Relaxed structures: TiNbB2

Films of TiNbB2 with (100) faces were cut to different thicknesses. Each has the bulk's composition, and bare surfaces. Indices refer to the conventional cell of the ordered crystal (Pmn21). The in-plane lattice was held at the bulk's, and all atoms relaxed.

TiNbB2 (Pmn21), relaxed in PBE (Quantum ESPRESSO):
{"group": "Pmn2_1", "cell": {"a": 3.092, "b": 6.15, "c": 4.666}, "sites": [["B", "2a", 0, 0.2166, 0.9056], ["B", "2a", 0, 0.727, 0.5994], ["Nb", "2a", 0, 0.5741, 0.1215], ["Ti", "2a", 0, 0.0733, 0.3735]]}

The (100) surface of TiNbB2 (Pmn21), 4.6 Å film, relaxed in PBE (Quantum ESPRESSO):
12
Lattice="6.1504 0 0 0 4.6659 0 0 0 16.0911" pbc="T T F"
Nb 2.614 2.777 6.509
Ti 5.694 4.191 6.497
B 1.717 0.358 6.59
B 4.816 1.989 6.619
Nb 3.538 0.529 8.046
Ti 0.467 1.787 8.046
B 4.424 2.916 8.046
B 1.309 4.134 8.046
B 1.717 0.358 9.501
B 4.816 1.989 9.472
Nb 2.614 2.777 9.582
Ti 5.694 4.191 9.594

The (100) surface of TiNbB2 (Pmn21), 6.2 Å film, relaxed in PBE (Quantum ESPRESSO):
16
Lattice="6.1504 0 0 0 4.6659 0 0 0 17.6366" pbc="T T F"
Nb 2.627 2.817 6.474
Ti 5.706 4.149 6.521
B 1.715 0.378 6.581
B 4.803 1.973 6.6
Nb 3.532 0.543 8.001
Ti 0.459 1.769 8.011
B 1.313 4.184 8.04
B 4.439 2.85 8.051
B 1.712 0.517 9.586
B 4.837 1.851 9.596
Nb 2.619 2.876 9.635
Ti 5.692 4.102 9.626
B 1.348 4.306 11.036
Ti 0.445 1.816 11.116
B 4.435 2.711 11.056
Nb 3.523 0.484 11.162

The (100) surface of TiNbB2 (Pmn21), 7.7 Å film, relaxed in PBE (Quantum ESPRESSO):
20
Lattice="6.1504 0 0 0 4.6659 0 0 0 19.1821" pbc="T T F"
Nb 2.626 2.807 6.48
Ti 5.703 4.157 6.506
B 1.72 0.376 6.579
B 4.807 1.994 6.594
Nb 3.538 0.552 7.983
Ti 0.453 1.751 8.03
B 4.438 2.864 8.05
B 1.321 4.167 8.042
B 1.689 0.436 9.591
B 4.805 1.917 9.591
Nb 2.621 2.877 9.591
Ti 5.692 4.09 9.591
B 4.438 2.864 11.132
B 1.321 4.167 11.14
Nb 3.538 0.552 11.199
Ti 0.453 1.751 11.152
B 1.72 0.376 12.603
B 4.807 1.994 12.588
Nb 2.626 2.807 12.703
Ti 5.703 4.157 12.676

The (100) surface of TiNbB2 (Pmn21), 9.3 Å film, relaxed in PBE (Quantum ESPRESSO):
24
Lattice="6.1504 0 0 0 4.6659 0 0 0 20.7277" pbc="T T F"
Nb 2.631 2.812 6.48
Ti 5.697 4.164 6.506
B 1.72 0.369 6.574
B 4.818 1.987 6.594
Nb 3.534 0.552 7.976
Ti 0.453 1.758 8.01
B 1.314 4.168 8.04
B 4.442 2.862 8.05
B 1.688 0.455 9.589
B 4.81 1.901 9.594
Nb 2.622 2.888 9.578
Ti 5.696 4.078 9.609
Nb 3.528 0.555 11.15
Ti 0.454 1.746 11.118
B 4.462 2.788 11.139
B 1.341 4.234 11.134
B 1.708 0.529 12.677
B 4.837 1.835 12.687
Ti 5.697 4.091 12.718
Nb 2.616 2.885 12.752
B 1.333 4.32 14.134
Nb 3.519 0.479 14.248
Ti 0.454 1.831 14.221
B 4.431 2.702 14.153
